HgCu (P-6m2)

HgCu was derived from AuCu (P-6m2) by replacing Au by Hg.

Method
Structure relaxed by r2SCAN in the program VASP. Also run on that structure: the hybrid HSE06 (VASP). Relaxed separately: PBEsol (Quantum ESPRESSO).

Computing times, on virtual CPUs of a shared Intel Xeon server
Method | k-points | One run
r2SCAN (VASP) | 14×14×8 | not given
r2SCAN (GPAW) | 14×14×8 | 97 s on 2 CPUs
PBEsol (Quantum ESPRESSO) | 14×14×8 | not given
LAK (VASP) | 14×14×8 | not given
HSE06 (VASP) | 12×12×8 | not given
sX-LDA (VASP) | 12×12×8 | not given
One run is the wall time to compute the 2-atom cell from scratch, at fixed geometry with those k-points, plus any analysis of its bands, orbitals and charges, which differs between methods. HSE06 (VASP) takes its exact exchange from every second k-point along each axis. sX-LDA (VASP) takes its exact exchange from every second k-point along each axis.

A machine-learned potential finds that this structure, once disturbed, distorts and gains at least 51 meV per atom. HSE06 tends to make a metal's bands too wide and its moments too large, so a GGA is often nearer to measurement. The density of states is a broadened average over interpolated bands, and can be 20% or more from the value at the Fermi level itself.

Structure
The crystal is hexagonal (P-6m2). Its primitive cell in JSON:
{"lattice_angstrom": [[3.101, 0.0, 0.0], [-1.5505, 2.6856, 0.0], [0.0, 0.0, 4.1225]], "species": ["Cu", "Hg"], "fractional": [[0.0, 0.0, 0.0], [0.3333, 0.6667, 0.5]]}

Stability
At 0 K, PBEsol finds no imaginary vibration at the zone centre, though the machine-learned potential PET-OMAD-S finds it unstable, with imaginary vibration in a supercell of 64 atoms (down to 56i cm⁻¹). In r2SCAN it is unstable against its elements.

Properties
Property | Method and value
Formation energy (eV/atom) | r2SCAN gives 0.258, PBEsol gives 0.192
Volume per atom (Å³) | r2SCAN gives 17.17, PBEsol gives 16.42
Bulk modulus (GPa) | PBEsol gives 104
Density of states at E_F (states/eV per atom) | r2SCAN gives 0.30, HSE06 gives 0.25, PBEsol gives 0.31
Shear modulus (GPa) | PBEsol gives 27
Debye temperature from elasticity (K) | PBEsol gives 188

It has no band gap in r2SCAN. It has none in HSE06 or sX-LDA either. LAK in the program VASP disagrees on the formation energy, giving 0.463 eV/atom. Local-orbital PBEsol in the program SIESTA disagrees on the formation energy, giving 0.014 eV/atom. mBEEF in the program VASP has no result, as its relaxation didn't settle in 14 steps.